Monoclinic SrCaCd4P4 from first principles

SrCaCd4P4 was modelled from CaCd2Sb2 (P-3m1) by replacing 50% of the Ca by Sr in an ordered pattern, then replacing Sb by P.

How was it computed?
r2SCAN: meta-GGA DFT, gave the structure
PBEsol: plane-wave DFT, relaxed for itself
PET-OMAD-S: machine-learned potential, relaxed for itself

Computing times, on virtual CPUs of a shared Intel Xeon (Granite Rapids) server
Method | k-points | One run
r2SCAN | 7×4×7 | 4.2 min on 1 CPU
PBEsol | 7×4×7 | 55 s on 1 CPU
PET-OMAD-S | n/a | under 1 s on 1 CPU
One run is the wall time to compute the 10-atom cell from scratch, at fixed geometry with those k-points, plus any analysis of its bands, orbitals and charges, which differs between methods.

The formation energy's elemental references include orthorhombic P.

Where are the atoms?
The crystal is monoclinic (C2/m). Its primitive cell in extended XYZ format, in Å:
10
Lattice="-2.1626 3.7458 0 -6.482 -3.7424 -0.0011 2.1606 3.7446 7.1777" pbc="T T T"
Sr 0 0 0
Ca -4.322 0.002 -0.001
Cd 0.003 2.499 4.563
Cd -4.325 2.498 4.574
Cd -6.487 1.249 2.614
Cd -2.16 1.25 2.603
P -6.457 -1.231 1.782
P -4.347 2.485 1.778
P -0.027 4.979 5.395
P -2.137 1.263 5.399

What does the calculation predict?
Property | r2SCAN | PBEsol | PET-OMAD-S
Band gap (eV) | 1.25 | 0.81 | n/a
Formation energy (eV/atom) | −0.732 | −0.604 | −0.600
Volume per atom (Å³) | 23.24 | 22.40 | 22.41
Bulk modulus (GPa) | n/a | 62 | 56
Harmonic-mean electron mass (m_e) | 0.132 | 0.098 | n/a
Harmonic-mean hole mass (m_e) | 0.21 | 0.16 | n/a
Shear modulus (GPa) | n/a | 37 | 34
Debye temperature from elasticity (K) | n/a | 314 | 302
Highest TO phonon at Γ (cm⁻¹) | n/a | 293 | 289

In r2SCAN the gap is direct.

What is known of its stability?
At 0 K, PBEsol finds no imaginary vibration at the zone centre.